Relaxed structures: Ca2Pd3Ga

In Ca2Pd3Ga, every Ga atom was replaced by Al or In. Each began in the structure of Ca2Pd3Ga, and the atoms and the lattice relaxed within its symmetry.

Ca2Pd3Ga (R-3m), relaxed in MS-B86bl (VASP):
{"group": "R-3m", "cell": {"a": 5.649, "c": 12.424}, "sites": [["Ca", "6c", 0, 0, 0.3729], ["Ga", "3a", 0, 0, 0], ["Pd", "9d", 0, 0.5, 0.5]]}

Ca2Pd3Al (R-3m), relaxed in PBEsol (our DFT code):
{"group": "R-3m", "cell": {"a": 5.608, "c": 12.17}, "sites": [["Al", "3a", 0, 0, 0], ["Ca", "6c", 0, 0, 0.3729], ["Pd", "9d", 0, 0.5, 0.5]]}

Ca2Pd3Al (R-3m), relaxed in MS-B86bl (VASP):
{"group": "R-3m", "cell": {"a": 5.683, "c": 12.318}, "sites": [["Al", "3a", 0, 0, 0], ["Ca", "6c", 0, 0, 0.3729], ["Pd", "9d", 0, 0.5, 0.5]]}

Ca2Pd3Al (R-3m), relaxed in HSE06 (our DFT code):
{"group": "R-3m", "cell": {"a": 5.72, "c": 12.132}, "sites": [["Al", "3a", 0, 0, 0], ["Ca", "6c", 0, 0, 0.3707], ["Pd", "9d", 0, 0.5, 0.5]]}

Ca2Pd3In (R-3m), relaxed in PBEsol (our DFT code):
{"group": "R-3m", "cell": {"a": 5.65, "c": 12.853}, "sites": [["Ca", "6c", 0, 0, 0.3743], ["In", "3a", 0, 0, 0], ["Pd", "9d", 0, 0.5, 0.5]]}

Ca2Pd3In (R-3m), relaxed in MS-B86bl (VASP):
{"group": "R-3m", "cell": {"a": 5.724, "c": 13.009}, "sites": [["Ca", "6c", 0, 0, 0.374], ["In", "3a", 0, 0, 0], ["Pd", "9d", 0, 0.5, 0.5]]}

Ca2Pd3In (R-3m), relaxed in HSE06 (our DFT code):
{"group": "R-3m", "cell": {"a": 5.779, "c": 12.814}, "sites": [["Ca", "6c", 0, 0, 0.3716], ["In", "3a", 0, 0, 0], ["Pd", "9d", 0, 0.5, 0.5]]}
